Relaxed structures: Zn2SSe

In Zn2SSe, one S atom in 6 (site 1 of 3) was replaced by P or Te. All runs used one cell of 24 atoms, in which the atoms and the lattice relaxed.

P substituting for S (site 1 of 3) in Zn2SSe (Pmm2), 1 in 6, relaxed in r2SCAN (VASP):
24
Lattice="-3.8933 3.8911 0 -3.8933 -3.8911 0 3.8933 0 16.7192" pbc="T T T"
Zn -3.893 -0.005 0.017
Zn 0 0.005 0.017
Se -5.84 0 1.473
Se -1.947 0 1.473
Zn -1.971 -1.946 2.995
Zn -1.922 1.946 2.995
P -3.893 -1.946 4.274
S -3.893 1.946 4.282
Zn -3.893 -0.035 5.592
Zn 0 0.035 5.592
S -5.84 0 6.945
S -1.947 0 6.945
Zn -1.95 -1.946 8.235
Zn -1.943 1.946 8.235
Se 0 -1.946 9.707
Se 0 1.946 9.715
Zn -3.893 0.002 11.164
Zn 0 -0.002 11.164
S -1.947 0 12.485
S 1.947 0 12.485
Zn -1.949 -1.946 13.795
Zn -1.945 1.946 13.795
Se 0 -1.946 15.26
Se 0 1.946 15.271

P substituting for S (site 1 of 3) in Zn2SSe (Pmm2), 1 in 6, relaxed in PBEsol (VASP):
24
Lattice="-3.8737 3.8706 0 -3.8737 -3.8706 0 3.8737 0 16.646" pbc="T T T"
Zn -3.874 -3.862 0.016
Zn -3.874 -0.008 0.016
Se -5.811 0 1.468
Se -1.937 0 1.468
Zn -1.962 -1.935 2.98
Zn -1.912 1.935 2.98
P -3.874 -1.935 4.255
S -3.874 1.935 4.259
Zn -3.874 -0.03 5.565
Zn 0 0.03 5.565
S -5.811 0 6.912
S -1.937 0 6.912
Zn -1.944 -1.935 8.199
Zn -1.93 1.935 8.199
Se 0 -1.935 9.661
Se 0 1.935 9.675
Zn -3.874 0.005 11.118
Zn 0 -0.005 11.118
S -1.937 0 12.433
S 1.937 0 12.433
Zn -1.942 -1.935 13.737
Zn -1.932 1.935 13.737
Se 0 -1.935 15.192
Se 0 1.935 15.209

Te substituting for S (site 1 of 3) in Zn2SSe (Pmm2), 1 in 6, relaxed in r2SCAN (VASP):
24
Lattice="-3.9518 3.9525 0 -3.9518 -3.9525 0 3.9518 0 16.7407" pbc="T T T"
Se -5.928 0 1.37
Se -1.976 0 1.37
Zn -1.818 -1.976 2.815
Zn -2.134 1.976 2.815
Te -3.952 -1.976 4.267
S -3.952 1.976 4.297
Zn 0 -0.126 5.754
Zn -3.952 0.126 5.754
S -5.928 0 7.054
S -1.976 0 7.054
Zn -2.006 -1.976 8.344
Zn -1.945 1.976 8.344
Se 0 -1.976 9.754
Se 0 1.976 9.805
Zn -3.952 0.019 11.211
Zn 0 -0.019 11.211
S -1.976 0 12.505
S 1.976 0 12.505
Zn -2.001 -1.976 13.797
Zn -1.951 1.976 13.797
Se 0 -1.976 15.201
Se 0 1.976 15.268
Zn 0 -3.91 16.669
Zn 0 -0.042 16.669

Te substituting for S (site 1 of 3) in Zn2SSe (Pmm2), 1 in 6, relaxed in PBEsol (VASP):
24
Lattice="-3.9323 3.9311 0 -3.9323 -3.9311 0 3.9323 0 16.6521" pbc="T T T"
Se -5.898 0 1.362
Se -1.966 0 1.362
Zn -1.811 -1.966 2.8
Zn -2.122 1.966 2.8
Te -3.932 -1.966 4.247
S -3.932 1.966 4.274
Zn 0 -0.129 5.728
Zn -3.932 0.129 5.728
S -5.898 0 7.017
S -1.966 0 7.017
Zn -1.999 -1.966 8.3
Zn -1.933 1.966 8.3
Se 0 -1.966 9.701
Se 0 1.966 9.756
Zn -3.932 0.019 11.157
Zn 0 -0.019 11.157
S -1.966 0 12.438
S 1.966 0 12.438
Zn -1.99 -1.966 13.719
Zn -1.942 1.966 13.719
Se 0 -1.966 15.116
Se 0 1.966 15.184
Zn 0 -3.891 16.579
Zn 0 -0.04 16.579
